Relaxed structures: HfSe2

In a sheet of HfSe2, every Hf atom was replaced by Zr, Sn or Pt. Each began in the structure of HfSe2, and the atoms and the in-plane lattice relaxed within its symmetry.

A sheet of ZrSe2, relaxed in PBE (GPAW):
3
Lattice="3.7939 0 0 -1.897 3.2857 0 0 0 16.1756" pbc="T T F"
Se 0 2.19 6.506
Zr 0 0 8.088
Se 1.897 1.095 9.669

A sheet of SnSe2, relaxed in PBE (GPAW):
3
Lattice="3.862 0 0 -1.931 3.3446 0 0 0 16.1401" pbc="T T F"
Se 0 2.23 6.476
Sn 0 0 8.07
Se 1.931 1.115 9.664

A sheet of PtSe2, relaxed in PBE (GPAW):
3
Lattice="3.7471 0 0 -1.8735 3.245 0 0 0 16.0632" pbc="T T F"
Se 0 2.163 6.721
Pt 0 0 8.032
Se 1.874 1.082 9.342

A sheet of PtSe2, held on the lattice of HfSe2, relaxed in PBE (GPAW):
3
Lattice="3.7734 0 0 -1.8867 3.2679 0 0 0 16.169" pbc="T T F"
Se 0 2.179 6.789
Pt 0 0 8.085
Se 1.887 1.089 9.38

A sheet of PtSe2, held on the lattice of HfSe2, relaxed in PBEsol (VASP):
3
Lattice="3.709 0 0 -1.8545 3.2121 0 0 0 16.169" pbc="T T F"
Se 0 2.141 6.793
Pt 0 0 8.085
Se 1.855 1.071 9.376

A sheet of PtSe2, held on the lattice of HfSe2, relaxed in r2SCAN (VASP):
3
Lattice="3.7668 0 0 -1.8834 3.2622 0 0 0 16.169" pbc="T T F"
Se 0 2.175 6.799
Pt 0 0 8.085
Se 1.883 1.087 9.37
